LiCo2GaS4 (I-42m)

LiCo2GaS4 was modelled from LiZn2GaO4 (I-42m) by replacing Zn by Co, then replacing O by S.

How was it computed?
Our DFT code relaxed the cell in HSE06, with our DFT code's soft PAW datasets, plane waves to 420 eV, Gaussian smearing of 0.02 eV, and energies, forces and stresses corrected to twice the k-points along each axis by r2SCAN's change. That geometry also served for PBEsol+U (VASP; U = 3.32 eV on Co d). A copy was also relaxed with r2SCAN (our DFT code).

Computing times, on virtual CPUs of a shared AMD EPYC server
Method | k-points | One run
HSE06 (our DFT code) | 4×4×4 | 2 min on 2 CPUs
r2SCAN (our DFT code) | 6×6×6 | 2 min on 1 CPU
PBEsol+U (VASP) | 6×6×6 | not given
SCAN+rVV10 (VASP) | 6×6×6 | not given
mBJ (VASP) | 6×6×6 | not given
PBEsol+DMFT (w2dynamics) | 6×6×6 | not given
One run is the wall time to compute the 8-atom cell from scratch, at fixed geometry with those k-points, plus any analysis of its bands, orbitals and charges, which differs between methods. Semilocal runs correct the energies, forces and stresses of HSE06 (our DFT code) for a coarse k-mesh, and a single run's time leaves them out. DMFT's k-points and times are for primitive cells, which can have fewer atoms, and one run covers its bands and all the iterations of its loop.

The formation energy's elemental references include the S8 molecule. Bulk LiCo2GaS4 was computed with one antiparallel order, which can lower its symmetry. At its relaxed geometry under PBEsol, the parallel order ends about 175 meV per magnetic atom higher, and no other order was tried. That test may not hold for HSE06, which finds much larger moments.

What does the calculation predict?
Property | HSE06 | r2SCAN | PBEsol+U
Band gap (eV) | 3.52 | 1.50 | 1.97
Formation energy (eV/atom) | −1.058 | −0.863 | n/a
Volume per atom (Å³) | 19.63 | 18.95 | n/a
Harmonic-mean electron mass (m_e) | n/a | 1.639 | n/a

In HSE06 the gap is nearly direct. PBEsol in our DFT code disagrees on the band gap, giving 0.11 eV. PBEsol+SOC in the program VASP disagrees on the band gap, giving 0.43 eV. Dynamical mean-field theory (PBEsol+DMFT in w2dynamics; U = 8.1 eV and J = 0.88 eV on Co d; a static U of 3 eV on S p) describes the paramagnet at 600 K. Such results depend on U and J, and a gap is typically 0.6 eV off. The paramagnet is an insulator, whose states are 57% Co d just below the gap and 61% just above. It has a gap of about 2.9 eV and unscreened d moments of up to 2.8 μB.

What is known of its stability?
At 0 K, HSE06 finds no imaginary vibration at the zone centre.

Where are the atoms?
The crystal is tetragonal (I-42m). Its primitive cell in POSCAR format:
LiCo2GaS4
1.0
-2.7243 2.7243 5.2893
2.7243 -2.7243 5.2893
2.7243 2.7243 -5.2893
Li S Co Ga
1 4 2 1
Direct
0 0 0
0.1329 0.614 0
0.386 0.386 0.5188
0.614 0.1329 0
0.8671 0.8671 0.4812
0.25 0.75 0.5
0.75 0.25 0.5
0.5 0.5 0